Crystal record: PbCdSeTe (Amm2)

PbCdSeTe was derived from HgZnSeTe (Amm2; itself made from HgTe by substitution) by replacing Zn by Cd, then replacing Hg by Pb.

VASP relaxed the cell in PBEsol, with PBE PAW potentials (Se, Cd, Te, Pb_d), a 450 eV cutoff, Gaussian smearing of 0.1 eV. A copy was also relaxed with the machine-learned potential SevenNet-l3i5.

Computing times, on virtual CPUs of a shared server
Method | k-points | One run
PBEsol (VASP) | 7×9×9 | 85 s on 1 CPU
rSCAN (VASP) | 7×9×9 | 3.1 min on 2 CPUs
SevenNet-l3i5 | n/a | under 1 s on 1 CPU
One run is the wall time to compute the 4-atom cell from scratch, at fixed geometry with those k-points, plus any analysis of its bands, orbitals and charges, which differs between methods.

A machine-learned potential finds that this structure, once disturbed, distorts and gains at least 56 meV per atom. The density of states is a broadened average over interpolated bands, and can be 20% or more from the value at the Fermi level itself.

Formation energy (eV/atom): PBEsol gives −0.334, SevenNet-l3i5 gives −0.398
Volume per atom (Å³): PBEsol gives 28.67, SevenNet-l3i5 gives 30.76
Density of states at E_F (states/eV per atom): PBEsol gives 0.12

It has no band gap in PBEsol. Local-orbital PBE in the program SIESTA has no result, as it relaxes the parent to another structure.

At 0 K, SevenNet-l3i5 finds it unstable, with imaginary vibration at the zone centre (down to 82i cm⁻¹).

Orthorhombic, Amm2 (No. 38), with a = 5.875 Å, b = 6.150 Å, c = 6.348 Å
Cd 2a (0, 0, 0.317)
Se 2a (0, 0, 0.740)
Te 2b (1/2, 0, 0.216)
Pb 2b (1/2, 0, 0.727)